Relaxed structures from a DFT study of Nb on Si's site in Si2ON2 (Cmc21)

They can include metastable forms and reference structures, such as a clean host or a free molecule. Learned potentials proposed many of the starting structures, and made any amorphous part.

A periodic cell (N32NbO16Si31, charge -3), relaxed in r2SCAN:
80
Lattice="8.8846 -5.5009 0 -8.8846 -5.5009 0 0 -5.5009 -9.712" pbc="T T T"
Si -2.936 -12.874 -9.668
Si -1.537 -10.138 -9.671
O 4.492 -12.506 -9.599
Si 7.219 -10.102 -9.605
O -4.49 -12.472 -9.446
O 0.05 -9.867 -9.417
O -0.196 -15.175 -9.161
N 2.67 -14.431 -8.991
N 1.983 -11.711 -8.969
N 2.592 -8.98 -8.98
N 1.813 -6.3 -9.018
N -2.673 -14.377 -8.888
N -1.957 -11.648 -8.925
N 6.897 -11.64 -8.857
N -2.46 -8.881 -8.925
Si 1.556 -6.323 -7.351
Si -1.541 -11.788 -7.258
Si 1.627 -11.843 -7.296
Si -5.978 -9.094 -7.349
Si 2.886 -9.067 -7.29
Si -2.843 -9.043 -7.252
Si 6.002 -9.01 -7.206
Si -1.571 -6.28 -7.226
O 0.035 -12.108 -7.06
O -4.402 -9.391 -6.979
O 4.445 -9.332 -6.9
O -0.007 -6.61 -6.944
N -6.887 -10.343 -6.568
N 2.51 -13.101 -6.534
N -2.436 -13.017 -6.466
N -1.912 -10.281 -6.5
N 2.023 -10.348 -6.541
N 6.908 -10.279 -6.47
N 2.497 -7.56 -6.542
N -2.474 -7.544 -6.471
Si -6.028 -7.457 -4.853
Si 2.95 -7.447 -4.869
Si 1.613 -4.73 -4.902
Si 1.665 -10.19 -4.846
Si -1.465 -10.116 -4.828
O 0.105 -9.724 -4.783
Si -2.854 -7.422 -4.802
Si 6.134 -7.325 -4.773
Si -1.559 -4.644 -4.818
O -4.439 -7.179 -4.594
O 4.523 -7.051 -4.619
O 0.036 -4.456 -4.649
N 1.974 -11.704 -4.11
N -6.392 -8.985 -4.138
N 2.641 -8.968 -4.118
N 6.521 -8.847 -4.056
N 1.991 -6.227 -4.111
N -1.799 -11.598 -4.043
N -2.382 -8.891 -4.033
N -2.007 -6.128 -4.048
Si 2.88 -3.661 -2.469
O 0.096 -1.908 -2.513
Si 2.999 -9.209 -2.4
Si -2.855 -9.126 -2.375
Si -7.39 -6.459 -2.401
Si 1.575 -6.392 -2.444
Si -1.596 -6.325 -2.388
Si 7.741 -6.24 -2.359
Si -2.682 -3.451 -2.372
O -4.431 -9.502 -2.336
O 4.621 -9.209 -2.182
O -0.018 -6.689 -2.24
N 0.248 -10.588 -2.084
N -6.289 -7.691 -1.714
N 2.47 -7.624 -1.683
N 1.944 -4.884 -1.686
N -2.545 -7.556 -1.63
N 6.616 -7.489 -1.61
N -1.879 -4.799 -1.631
N -2.112 -10.363 -1.515
Nb 1.435 -10.166 -0.627
Si 2.841 -1.911 -0.057
Si 2.928 -7.451 -0.023
Si 1.628 -4.7 -0.004
Si -2.811 -1.851 -0.013

A periodic cell (N64NbO32Si63, charge +1), relaxed in r2SCAN:
160
Lattice="-8.8846 0 9.712 8.8846 0 9.712 -8.8846 11.0019 0" pbc="T T T"
N -6.355 7.523 0.748
Si -1.576 4.666 2.419
Si -6.005 7.402 2.433
Si -2.937 1.932 2.45
Si -7.313 10.146 2.472
O -4.435 7.09 2.689
O -8.897 9.876 2.665
N -1.969 0.695 3.168
N 1.955 0.687 3.162
N -2.52 3.44 3.178
N -6.946 6.178 3.183
N -6.384 8.913 3.195
Si -1.582 0.833 4.84
Si 1.565 0.828 4.849
Si -6.011 3.59 4.824
Si -1.571 6.335 4.847
Si -2.873 3.59 4.854
Si -7.317 6.321 4.859
Si -11.758 9.081 4.855
Si -6.008 9.066 4.869
O -0.006 1.15 5.069
O -4.446 3.918 5.103
O -8.885 6.655 5.108
O -4.441 9.409 5.112
N -6.36 2.064 5.557
N -2.489 2.08 5.603
N 2.485 2.068 5.603
N -6.952 4.803 5.61
N -1.942 4.827 5.602
N -6.381 7.555 5.613
N -2.505 7.568 5.606
N -10.835 10.328 5.603
N -6.948 10.315 5.596
Si -5.949 1.946 7.202
Si -2.829 1.93 7.278
Si 2.84 1.916 7.279
Si -7.335 4.655 7.279
Si -1.567 4.684 7.273
Si 1.564 4.671 7.278
Si -11.751 7.423 7.284
Si -6.018 7.406 7.285
Si -2.875 7.417 7.278
Si -10.459 10.171 7.276
Si -7.322 10.164 7.273
Si -1.598 10.181 7.292
O -4.408 1.613 7.521
O 4.411 1.599 7.514
O -8.9 4.316 7.538
O -0.003 4.352 7.522
O -4.445 7.085 7.533
O -8.891 9.83 7.512
N -6.888 0.653 7.868
N -1.929 0.68 8.037
N 1.92 0.673 8.03
N -2.464 3.431 8.034
N 2.471 3.422 8.031
N -10.828 6.179 8.039
N -6.95 6.159 8.036
N -1.941 6.186 8.037
N 1.943 6.174 8.033
N -11.388 8.936 8.035
N -6.395 8.922 8.024
N -2.503 8.925 8.038
N -6.41 3.39 8.054
Si -1.574 0.828 9.714
Si 1.564 0.823 9.707
Si 7.096 0.846 9.724
Nb -7.369 0.914 9.684
Si -2.818 3.594 9.705
Si 2.832 3.583 9.703
Si 5.94 3.61 9.707
Si -5.937 3.665 9.7
Si -10.472 6.324 9.713
Si -7.328 6.329 9.707
Si -1.562 6.339 9.708
Si 1.56 6.315 9.703
Si -14.88 9.006 9.686
Si -11.756 9.081 9.707
Si -6.03 9.072 9.698
Si -2.892 9.06 9.708
O -4.38 4.012 9.898
O 4.383 3.999 9.933
O 0.003 6.706 9.945
O -13.338 9.419 9.938
O -4.459 9.396 9.945
O -0.005 1.158 9.967
O -9.129 1.323 10.033
O -8.898 6.641 9.963
N -2.509 2.072 10.469
N 2.507 2.061 10.456
N 6.176 2.073 10.465
N -6.217 2.171 10.539
N -10.847 4.809 10.461
N -6.932 4.824 10.464
N -1.892 4.822 10.467
N 1.877 4.8 10.456
N -11.395 7.573 10.465
N -6.394 7.562 10.451
N -2.507 7.563 10.466
N -15.829 10.229 10.49
N -10.839 10.322 10.468
N -6.955 10.311 10.451
N -1.987 10.318 10.467
Si 2.841 1.918 12.137
Si -7.314 4.668 12.139
Si -1.566 4.684 12.149
Si 1.551 4.674 12.136
Si -11.75 7.423 12.142
Si -6.016 7.41 12.121
Si -2.875 7.422 12.141
Si -10.452 10.169 12.139
Si -7.323 10.159 12.123
Si -1.598 10.184 12.138
Si -5.942 1.947 12.223
Si -2.834 1.927 12.155
O -8.885 4.322 12.363
O -0.007 4.343 12.426
O -4.446 7.08 12.376
O -8.888 9.808 12.372
O -4.395 1.575 12.469
O 4.395 1.585 12.468
N -1.9 0.686 12.895
N 1.899 0.679 12.871
N -6.374 3.449 12.921
N -2.501 3.446 12.895
N 2.492 3.441 12.872
N -10.813 6.182 12.884
N -6.955 6.18 12.883
N -1.942 6.192 12.899
N -11.393 8.939 12.893
N -6.372 8.926 12.862
N -2.506 8.934 12.893
Si 1.562 0.819 14.545
Si -6.005 9.056 14.529
Si -1.563 0.83 14.576
Si -6.015 3.591 14.592
Si -2.871 3.585 14.569
Si -7.32 6.328 14.556
Si -1.573 6.332 14.573
Si -11.754 9.08 14.568
O -4.442 3.905 14.835
O -8.886 6.664 14.814
O -4.447 9.406 14.809
O 0.006 1.163 14.85
N -2.503 2.07 15.317
N -6.951 4.824 15.322
N -1.945 4.821 15.326
N -6.374 7.555 15.302
N -2.499 7.574 15.324
N -10.823 10.319 15.326
N -6.974 10.277 15.258
Si -7.324 10.105 16.916
Si -2.91 1.936 16.979
Si -1.587 4.666 17
Si -6.008 7.394 16.972
O -4.439 7.092 17.239
O -8.892 9.912 17.281
N -6.403 8.905 17.73
N -2.021 0.678 17.753
N -2.537 3.436 17.752

A periodic cell (N64NbO32Si63, charge -1, atomic moments summing to 1.6 μB), relaxed in r2SCAN:
160
Lattice="-8.8846 0 9.712 8.8846 0 9.712 -8.8846 11.0019 0" pbc="T T T"
N -6.298 7.476 0.732
Si -2.99 1.939 2.446
Si -1.575 4.664 2.409
Si -5.997 7.404 2.42
Si -7.302 10.146 2.395
O -4.424 7.089 2.706
O -8.898 9.91 2.727
N -1.997 0.714 3.157
N 1.995 0.666 3.151
N -2.53 3.447 3.165
N -6.933 6.169 3.177
N -6.399 8.896 3.194
Si -1.579 0.847 4.821
Si 1.58 0.809 4.812
Si -6.011 3.57 4.832
Si -2.872 3.598 4.845
Si -1.562 6.341 4.84
Si -11.756 9.094 4.842
Si -7.305 6.311 4.852
Si -6.018 9.059 4.85
O 0.003 1.137 5.037
O -4.443 3.931 5.083
O -8.876 6.65 5.1
O -4.446 9.397 5.108
N -6.342 2.052 5.554
N -2.467 2.098 5.597
N 2.477 2.054 5.6
N -6.949 4.796 5.604
N -1.943 4.837 5.597
N -6.378 7.548 5.61
N -2.489 7.579 5.602
N -10.845 10.345 5.597
N -6.946 10.307 5.597
Si -5.983 1.898 7.243
Si -2.83 1.947 7.271
Si 2.833 1.906 7.269
Si -7.315 4.64 7.281
Si -1.561 4.694 7.267
Si 1.573 4.663 7.268
Si -11.743 7.428 7.274
Si -6.017 7.404 7.28
Si -2.866 7.431 7.276
Si -10.464 10.184 7.269
Si -7.322 10.159 7.267
Si -1.578 10.195 7.294
O 4.408 1.604 7.492
O -4.396 1.665 7.501
O -8.897 4.326 7.521
O 0.003 4.365 7.505
O -4.438 7.1 7.526
O -8.895 9.835 7.502
N -6.848 0.616 7.847
N -1.926 0.692 8.033
N 1.922 0.663 8.034
N -6.384 3.406 8.036
N -2.431 3.437 8.035
N 2.451 3.401 8.031
N -10.818 6.188 8.034
N -6.948 6.163 8.028
N -1.934 6.196 8.033
N 1.966 6.152 8.025
N -11.382 8.939 8.027
N -6.397 8.919 8.026
N -2.498 8.937 8.034
Si -1.586 0.844 9.712
Si 1.565 0.819 9.709
Si 7.055 0.92 9.739
Nb -7.553 1.01 9.741
Si -5.902 3.627 9.696
Si -2.823 3.625 9.696
Si 2.813 3.582 9.702
Si 5.891 3.617 9.702
Si -10.466 6.318 9.711
Si -7.314 6.308 9.703
Si 1.584 6.313 9.697
Si -1.542 6.355 9.703
Si -14.913 9.024 9.69
Si -11.764 9.084 9.7
Si -6.024 9.07 9.697
Si -2.874 9.086 9.704
O -4.356 4.127 9.831
O 4.346 4.085 9.894
O 0.024 6.724 9.926
O -13.334 9.389 9.917
O -4.451 9.408 9.937
O -0.007 1.164 9.968
O -8.889 6.623 9.965
O -9.335 1.647 10.096
N 5.973 2.061 10.448
N -6.382 7.556 10.442
N -2.521 2.096 10.468
N 2.518 2.053 10.462
N -6.07 2.177 10.526
N -10.866 4.803 10.456
N -6.915 4.814 10.455
N -1.867 4.837 10.464
N 1.836 4.78 10.451
N -11.38 7.575 10.463
N -2.488 7.583 10.46
N -15.882 10.134 10.467
N -10.844 10.334 10.462
N -6.957 10.306 10.453
N -1.975 10.352 10.458
Si -7.3 4.644 12.123
Si -1.563 4.697 12.147
Si 1.547 4.672 12.138
Si -11.747 7.429 12.138
Si -6.011 7.401 12.113
Si -2.865 7.441 12.133
Si -10.453 10.176 12.131
Si -7.326 10.15 12.128
Si -1.577 10.211 12.13
Si -5.917 1.928 12.168
Si -2.84 1.937 12.159
Si 2.821 1.912 12.155
O -8.885 4.337 12.356
O -0.011 4.352 12.449
O -4.435 7.087 12.365
O -8.893 9.787 12.354
O -4.37 1.582 12.558
O 4.362 1.585 12.552
N -1.875 0.701 12.883
N 1.876 0.67 12.874
N -6.376 3.429 12.916
N 2.478 3.437 12.874
N -2.499 3.463 12.892
N -10.804 6.189 12.877
N -6.942 6.166 12.871
N -1.936 6.207 12.894
N -11.392 8.948 12.891
N -6.372 8.914 12.856
N -2.503 8.955 12.879
Si -7.305 6.31 14.545
Si -6.016 9.047 14.532
Si -1.551 0.837 14.571
Si 1.575 0.801 14.572
Si -6.019 3.567 14.574
Si -2.874 3.592 14.565
Si -1.565 6.339 14.569
Si -11.756 9.092 14.567
O -4.447 3.897 14.834
O -8.873 6.657 14.802
O -4.448 9.396 14.793
O 0.012 1.165 14.851
N -6.997 10.244 15.244
N -2.491 2.081 15.312
N -6.947 4.807 15.313
N -1.953 4.833 15.325
N -6.354 7.529 15.288
N -2.481 7.59 15.315
N -10.83 10.334 15.323
Si -2.908 1.936 16.972
Si -1.584 4.667 17.002
Si -6 7.39 16.968
Si -7.293 10.138 16.95
O -4.424 7.072 17.212
O -8.889 9.892 17.246
N -2.551 3.444 17.749
N -6.397 8.874 17.718
N -2.034 0.682 17.756

A periodic cell (N64NbO32Si63, charge -3), relaxed in r2SCAN:
160
Lattice="-8.8846 0 9.712 8.8846 0 9.712 -8.8846 11.0019 0" pbc="T T T"
N -6.36 7.575 0.744
Si -2.862 1.885 2.381
Si -1.547 4.649 2.42
Si -6.023 7.465 2.42
Si -7.343 10.19 2.405
O -4.455 7.111 2.675
O -8.891 9.808 2.805
N 1.946 0.729 3.131
N -1.989 0.64 3.186
N -2.462 3.392 3.167
N -6.94 6.211 3.181
N -6.389 8.954 3.198
Si -1.589 0.803 4.835
Si 1.564 0.861 4.802
Si -2.849 3.552 4.83
Si -1.572 6.306 4.835
Si -5.991 3.594 4.86
Si -7.312 6.343 4.856
Si -6.023 9.098 4.852
O -0.016 1.142 5.077
O -4.412 3.926 5.073
O -8.892 6.645 5.096
O -4.442 9.384 5.109
N -2.506 2.046 5.605
N -6.366 2.101 5.6
N 2.456 2.099 5.61
N -6.913 4.846 5.611
N -1.918 4.789 5.593
N -2.512 7.536 5.595
N -6.415 7.598 5.618
N -10.834 10.302 5.614
N -6.93 10.362 5.598
Si -6.067 1.925 7.324
Si -2.897 1.905 7.277
Si 2.839 1.953 7.274
Si -1.56 4.65 7.266
Si -7.284 4.681 7.296
Si 1.587 4.711 7.281
Si -11.762 7.408 7.285
Si -6.035 7.441 7.285
Si -2.884 7.388 7.271
Si -1.605 10.148 7.278
Si -10.47 10.165 7.284
Si -7.318 10.208 7.265
O -4.463 1.599 7.509
O 4.402 1.64 7.502
O -8.868 4.365 7.494
O 0.019 4.371 7.518
O -4.465 7.085 7.503
O -8.888 9.866 7.514
N -7.104 0.771 7.938
N 6.814 0.588 8.024
N -1.975 0.661 8.045
N 1.909 0.715 8.039
N -2.433 3.387 8.031
N -6.321 3.489 8.037
N 2.487 3.459 8.043
N -1.956 6.146 8.03
N -10.845 6.158 8.039
N -6.966 6.215 8.039
N 1.947 6.216 8.037
N -11.37 8.912 8.042
N -2.518 8.878 8.025
N -6.402 8.963 8.026
Si -1.62 0.835 9.72
Si 7.513 0.78 9.72
Si 1.543 0.859 9.715
Si 6.038 3.51 9.715
Si -5.858 3.632 9.722
Si -2.838 3.613 9.695
Si 2.881 3.599 9.711
Si -10.468 6.297 9.715
Si -7.305 6.326 9.724
Si -1.557 6.314 9.699
Si 1.587 6.36 9.712
Si -2.892 9.047 9.701
Si -11.777 9.07 9.71
Si -6.045 9.1 9.704
Si -14.953 9.154 9.728
O -4.319 4.238 9.787
O 4.454 3.907 9.932
O 0.008 6.686 9.933
O -13.338 9.401 9.938
O -4.472 9.375 9.929
O -0.039 1.173 9.956
Nb -7.859 1.272 9.968
O -8.893 6.624 9.957
N 6.327 1.995 10.431
N -2.531 7.512 10.445
N -2.561 2.077 10.48
N 2.477 2.095 10.472
N -5.81 2.161 10.475
N -10.844 4.799 10.471
N -1.824 4.783 10.458
N 1.946 4.84 10.466
N -6.831 4.876 10.486
N -11.39 7.557 10.46
N -6.428 7.61 10.469
N -1.991 10.243 10.466
N -15.89 10.28 10.502
N -10.838 10.312 10.466
N -6.956 10.353 10.464
O -8.562 2.786 10.566
Si 2.871 1.94 12.147
Si -5.89 1.954 12.109
Si -7.298 4.66 12.12
Si -1.538 4.662 12.143
Si 1.596 4.698 12.144
Si -11.767 7.409 12.132
Si -6.014 7.434 12.132
Si -2.865 7.416 12.126
Si -10.45 10.165 12.138
Si -7.307 10.193 12.147
Si -1.546 10.165 12.102
Si -2.869 1.917 12.177
O 4.435 1.61 12.397
O 0.032 4.355 12.426
O -4.441 7.104 12.371
O -8.876 9.823 12.367
O -8.869 4.514 12.515
O -4.379 1.575 12.661
N -1.89 0.68 12.881
N 1.926 0.707 12.897
N -6.372 3.445 12.907
N -2.47 3.434 12.902
N 2.526 3.463 12.89
N -10.869 6.161 12.888
N -6.914 6.195 12.894
N -1.943 6.168 12.889
N -11.385 8.921 12.883
N -2.484 8.909 12.89
N -6.368 8.954 12.885
Si -1.564 0.81 14.573
Si 1.584 0.849 14.596
Si -6.018 3.595 14.559
Si -2.871 3.556 14.575
Si -7.307 6.344 14.552
Si -1.579 6.312 14.566
Si -11.755 9.057 14.559
Si -6.023 9.098 14.57
Si -2.866 9.063 14.55
O 0.001 1.164 14.812
O -4.439 3.904 14.826
O -8.888 6.659 14.794
O -4.438 9.391 14.805
N -2.508 2.045 15.32
N -6.924 4.848 15.327
N -1.944 4.803 15.323
N -6.396 7.588 15.322
N -2.507 7.551 15.323
N -10.823 10.288 15.292
N -6.951 10.323 15.307
Si -2.88 1.869 17.007
Si -1.567 4.641 17
Si -6.033 7.486 17.003
Si -7.364 10.25 17.014
O -4.457 7.124 17.234
O -8.921 9.776 17.175
N -2.488 3.398 17.741
N -6.401 8.988 17.747

A periodic cell (N64NbO32Si63, charge -2, atomic moments summing to 0.6 μB), relaxed in r2SCAN:
160
Lattice="-8.8846 0 9.712 8.8846 0 9.712 -8.8846 11.0019 0" pbc="T T T"
N -6.365 7.572 0.732
Si -2.891 1.903 2.414
Si -1.576 4.661 2.413
Si -6.027 7.461 2.409
Si -7.34 10.218 2.359
O -4.455 7.112 2.68
O -8.901 9.877 2.743
N -1.98 0.671 3.198
N 1.963 0.695 3.195
N -2.492 3.42 3.177
N -6.942 6.2 3.167
N -6.412 8.955 3.171
Si -1.58 0.822 4.85
Si 1.568 0.829 4.847
Si -5.994 3.593 4.824
Si -2.857 3.574 4.845
Si -7.31 6.334 4.841
Si -1.576 6.33 4.847
Si -11.753 9.075 4.849
Si -6.038 9.091 4.832
O -0.008 1.148 5.105
O -4.424 3.928 5.083
O -8.886 6.645 5.087
O -4.459 9.397 5.092
N -6.351 2.081 5.548
N -2.496 2.07 5.612
N 2.481 2.074 5.623
N -6.914 4.829 5.595
N -1.93 4.816 5.603
N -6.399 7.58 5.601
N -2.508 7.565 5.604
N -10.84 10.319 5.618
N -6.951 10.325 5.616
Si -6.027 1.911 7.236
Si -2.875 1.924 7.279
Si 2.871 1.922 7.287
Si -7.307 4.67 7.269
Si -1.564 4.673 7.277
Si 1.579 4.681 7.29
Si -11.762 7.421 7.282
Si -6.025 7.426 7.271
Si -2.876 7.423 7.282
Si -10.474 10.173 7.289
Si -7.326 10.181 7.281
Si -1.584 10.172 7.293
O -8.891 4.418 7.435
O -4.447 1.614 7.508
O 4.436 1.58 7.52
O 0.007 4.351 7.532
O -4.453 7.093 7.511
O -8.899 9.856 7.535
N -7.004 0.68 7.822
N -1.96 0.68 8.045
N 1.924 0.69 8.039
N -6.386 3.425 8.041
N -2.47 3.422 8.035
N 2.504 3.437 8.039
N -10.846 6.18 8.037
N -6.94 6.183 8.031
N -1.947 6.177 8.033
N 1.942 6.191 8.03
N -11.395 8.93 8.04
N -6.407 8.932 8.028
N -2.519 8.923 8.038
O -9.157 2.512 9.286
Nb -7.837 1.308 9.581
Si -1.598 0.828 9.719
Si 1.555 0.837 9.711
Si -11.735 3.531 9.71
Si -5.957 3.623 9.726
Si -2.845 3.595 9.705
Si 2.884 3.586 9.71
Si -10.48 6.319 9.709
Si -7.327 6.334 9.701
Si -1.566 6.335 9.707
Si 1.584 6.35 9.704
Si -14.968 9.149 9.712
Si -11.794 9.082 9.711
Si -6.04 9.082 9.7
Si -2.885 9.09 9.717
Si 7.498 0.865 9.757
O -4.39 4.033 9.89
O -8.903 6.651 9.94
O 0.005 6.668 9.943
O -13.356 9.412 9.937
O -4.473 9.378 9.937
O -0.022 1.16 9.958
O 4.45 3.899 9.96
N 1.939 4.826 10.449
N -15.907 10.313 10.442
N 6.326 2.022 10.469
N -2.527 2.074 10.473
N 2.488 2.074 10.461
N -10.853 4.819 10.465
N -1.895 4.811 10.462
N -6.911 4.857 10.469
N -11.398 7.572 10.464
N -6.415 7.58 10.456
N -2.519 7.552 10.454
N -10.848 10.318 10.469
N -6.964 10.324 10.455
N -2.014 10.31 10.49
N -6.246 2.184 10.556
Si 2.858 1.929 12.135
Si -7.301 4.67 12.135
Si -1.56 4.676 12.143
Si 1.58 4.694 12.123
Si -11.768 7.421 12.137
Si -6.02 7.419 12.12
Si -2.872 7.426 12.13
Si -10.461 10.17 12.14
Si -7.319 10.176 12.132
Si -1.578 10.178 12.121
Si -5.979 1.94 12.178
Si -2.865 1.924 12.16
O 4.418 1.603 12.423
O -8.881 4.36 12.369
O 0.012 4.354 12.393
O -4.448 7.086 12.368
O -8.889 9.825 12.369
O -4.412 1.601 12.502
N -1.916 0.685 12.891
N 1.914 0.693 12.873
N -2.487 3.439 12.899
N -6.385 3.455 12.935
N 2.508 3.456 12.866
N -10.836 6.177 12.888
N -6.949 6.19 12.889
N -1.946 6.184 12.889
N -11.389 8.93 12.893
N -6.372 8.935 12.86
N -2.497 8.921 12.899
Si -6.015 9.069 14.537
Si -1.571 0.824 14.577
Si 1.575 0.824 14.562
Si -6.022 3.584 14.591
Si -2.876 3.572 14.576
Si -7.313 6.333 14.562
Si -1.577 6.327 14.563
Si -11.768 9.082 14.566
O 0.002 1.159 14.812
O -4.446 3.902 14.831
O -8.888 6.659 14.804
O -4.444 9.395 14.799
N -6.973 10.281 15.248
N -2.5 2.064 15.324
N -6.945 4.831 15.332
N -1.964 4.826 15.315
N -6.379 7.565 15.307
N -2.495 7.569 15.324
N -10.849 10.319 15.318
Si -7.339 10.155 16.945
Si -2.859 1.897 17.014
Si -1.594 4.665 16.99
Si -6.019 7.441 16.991
O -8.905 9.756 17.145
O -4.449 7.092 17.223
N -2.556 3.447 17.722
N -6.39 8.942 17.725
N -1.952 0.656 17.759

A periodic cell (N64NbO32Si63, atomic moments summing to 0.8 μB), relaxed in r2SCAN:
160
Lattice="-8.8846 0 9.712 8.8846 0 9.712 -8.8846 11.0019 0" pbc="T T T"
N -6.331 7.514 0.753
Si -1.581 4.665 2.425
Si -6.004 7.41 2.439
Si -7.309 10.146 2.446
Si -2.971 1.936 2.455
O -4.434 7.095 2.71
O -8.901 9.896 2.695
N -1.986 0.707 3.168
N 1.955 0.696 3.154
N -2.53 3.442 3.182
N -6.945 6.182 3.193
N -6.393 8.912 3.208
Si -1.595 0.842 4.841
Si 1.558 0.834 4.838
Si -6.019 3.587 4.846
Si -2.882 3.594 4.859
Si -7.318 6.325 4.868
Si -1.575 6.337 4.855
Si -11.763 9.089 4.856
Si -6.02 9.072 4.874
O -0.016 1.153 5.061
O -4.451 3.93 5.106
O -8.888 6.659 5.114
O -4.45 9.406 5.118
N -6.367 2.069 5.578
N -2.505 2.083 5.61
N 2.465 2.077 5.61
N -6.954 4.811 5.622
N -1.946 4.828 5.609
N -6.393 7.564 5.625
N -2.51 7.572 5.612
N -10.844 10.336 5.607
N -6.95 10.327 5.604
Si -6.004 1.926 7.253
Si -2.861 1.932 7.286
Si 2.82 1.927 7.284
Si -7.328 4.659 7.296
Si -1.576 4.685 7.281
Si 1.557 4.683 7.288
Si -11.753 7.426 7.286
Si -6.026 7.416 7.296
Si -2.884 7.42 7.286
Si -10.465 10.18 7.28
Si -7.325 10.175 7.279
Si -1.607 10.18 7.292
O -4.434 1.621 7.53
O 4.392 1.618 7.508
O -8.901 4.327 7.54
O -0.01 4.366 7.529
O -4.454 7.087 7.538
O -8.895 9.843 7.514
N -6.952 0.662 7.887
N -1.947 0.685 8.044
N 1.911 0.681 8.042
N -2.466 3.429 8.041
N 2.451 3.427 8.044
N -10.833 6.181 8.045
N -6.958 6.175 8.046
N -1.948 6.189 8.044
N 1.947 6.179 8.042
N -11.377 8.933 8.039
N -6.394 8.936 8.036
N -2.517 8.928 8.042
N -6.395 3.417 8.063
Si -1.589 0.84 9.721
Si 1.554 0.834 9.718
Si 7.072 0.89 9.713
Si -2.826 3.615 9.71
Si 2.816 3.592 9.715
Si 5.912 3.612 9.711
Si -5.915 3.656 9.716
Si -10.472 6.316 9.72
Si -7.324 6.328 9.72
Si 1.567 6.328 9.714
Si -1.555 6.352 9.713
Si -14.88 9.028 9.701
Si -11.745 9.079 9.712
Si -6.029 9.086 9.711
Si -2.885 9.079 9.713
Nb -7.456 0.967 9.774
O -9.236 1.557 9.925
O 4.362 4.042 9.924
O -4.365 4.1 9.876
O 0.008 6.73 9.946
O -13.318 9.401 9.931
O -0.017 1.174 9.974
O -8.898 6.63 9.977
O -4.455 9.41 9.963
N -2.532 2.086 10.477
N 2.501 2.068 10.472
N 6.077 2.065 10.466
N -10.858 4.801 10.467
N -6.922 4.83 10.477
N -1.873 4.83 10.472
N 1.855 4.804 10.467
N -11.387 7.569 10.473
N -6.397 7.574 10.459
N -2.5 7.578 10.472
N -15.815 10.197 10.502
N -10.835 10.33 10.473
N -6.959 10.324 10.464
N -1.967 10.344 10.461
N -6.122 2.189 10.558
Si -7.311 4.672 12.146
Si -11.752 7.426 12.148
Si -6.02 7.421 12.13
Si -2.876 7.434 12.143
Si -10.453 10.174 12.143
Si -7.329 10.166 12.138
Si -1.592 10.2 12.138
Si -2.841 1.936 12.168
Si 2.823 1.924 12.158
Si -5.926 1.962 12.222
Si -1.565 4.694 12.156
Si 1.547 4.681 12.151
O -8.889 4.332 12.369
O -4.447 7.091 12.377
O -8.892 9.799 12.376
O -4.384 1.587 12.549
O 4.37 1.586 12.517
O -0.011 4.352 12.454
N -1.89 0.696 12.894
N 1.877 0.686 12.887
N 2.482 3.447 12.888
N -6.376 3.46 12.938
N -2.505 3.461 12.899
N -10.815 6.185 12.891
N -6.958 6.191 12.891
N -1.945 6.203 12.903
N -11.396 8.944 12.899
N -6.374 8.935 12.874
N -2.511 8.949 12.892
Si -6.017 9.068 14.547
Si -1.566 0.835 14.58
Si 1.559 0.822 14.574
Si -6.024 3.597 14.602
Si -2.88 3.593 14.574
Si -7.321 6.335 14.565
Si -1.575 6.337 14.578
Si -11.763 9.084 14.573
O -8.89 6.669 14.822
O -4.452 9.411 14.813
O -0.003 1.168 14.866
O -4.449 3.912 14.85
N -2.511 2.076 15.315
N -6.956 4.834 15.334
N -1.95 4.827 15.333
N -6.375 7.559 15.31
N -2.501 7.58 15.324
N -10.833 10.324 15.323
N -6.987 10.277 15.274
Si -2.925 1.937 16.975
Si -1.589 4.665 17.009
Si -6.013 7.411 16.985
Si -7.333 10.137 16.955
O -4.44 7.098 17.239
O -8.913 9.877 17.265
N -2.065 0.666 17.745
N -6.401 8.912 17.74
N -2.545 3.436 17.757

A periodic cell (N32NbO16Si31, charge -3), relaxed in r2SCAN:
80
Lattice="8.8846 -5.5009 0 -8.8846 -5.5009 0 0 -5.5009 -9.712" pbc="T T T"
Si -2.874 -13.04 -9.705
Si 2.954 -12.91 -9.68
Si -1.62 -10.238 -9.692
Si 1.565 -10.189 -9.689
Si -2.834 -7.431 -9.7
Si 2.821 -7.375 -9.686
O 4.504 -12.458 -9.59
Si 7.582 -10.187 -9.635
O -4.45 -12.666 -9.473
O -0.033 -9.914 -9.468
N -6.98 -11.695 -8.972
N 6.305 -9.049 -8.955
N 2.479 -8.949 -8.957
N -1.984 -11.744 -8.943
N 1.982 -11.683 -8.937
N -2.551 -8.989 -8.942
N -6.119 -8.857 -8.86
N -1.926 -6.264 -8.913
Si 1.56 -6.267 -7.362
Si -1.559 -11.898 -7.292
Si 1.603 -11.86 -7.272
Si 2.836 -9.063 -7.284
Si 5.985 -9.146 -7.302
Si -1.534 -6.348 -7.28
Si -5.94 -9.1 -7.242
Si -2.842 -9.118 -7.247
O 0.022 -12.199 -7.054
O 4.403 -9.403 -6.989
O 0.02 -6.646 -6.909
O -4.379 -9.434 -6.845
N -2.473 -13.137 -6.525
N 2.522 -13.085 -6.495
N -1.901 -10.378 -6.529
N 6.868 -10.381 -6.49
N -6.858 -10.341 -6.478
N 1.928 -10.332 -6.529
N -2.442 -7.62 -6.501
N 2.476 -7.556 -6.542
Si 6.03 -7.473 -4.861
Si 2.874 -7.431 -4.894
Si -1.587 -4.73 -4.851
Si -1.56 -10.228 -4.845
Si 1.591 -10.206 -4.845
Si -6.017 -7.462 -4.838
Si -2.859 -7.484 -4.845
Si 1.589 -4.713 -4.848
O 0.01 -9.889 -4.601
O -4.434 -7.169 -4.595
O 4.458 -7.13 -4.638
O -0.003 -4.422 -4.63
N -1.95 -11.733 -4.105
N 1.941 -11.733 -4.138
N -6.416 -8.958 -4.07
N -2.486 -8.991 -4.092
N 6.399 -8.975 -4.085
N 2.522 -8.937 -4.145
N -1.977 -6.224 -4.082
N 1.986 -6.205 -4.072
Si 2.846 -9.12 -2.458
Si -2.863 -9.165 -2.402
Si -7.331 -6.361 -2.437
Si -1.61 -6.387 -2.412
Si 1.576 -6.357 -2.41
Si 7.32 -6.365 -2.413
Si -2.87 -3.615 -2.413
Si 2.86 -3.594 -2.401
O -0.007 -12.31 -2.32
O -0.014 -6.591 -2.276
O -4.458 -9.46 -2.21
O 4.434 -9.403 -2.212
N 1.885 -10.343 -1.874
N -1.974 -10.402 -1.663
N -6.39 -7.592 -1.669
N -2.569 -7.609 -1.699
N 6.429 -7.638 -1.658
N -1.992 -4.88 -1.65
N 2.474 -7.613 -1.641
N 1.941 -4.848 -1.649
O -0.319 -8.428 -0.412
Nb 1.027 -9.594 -0.107
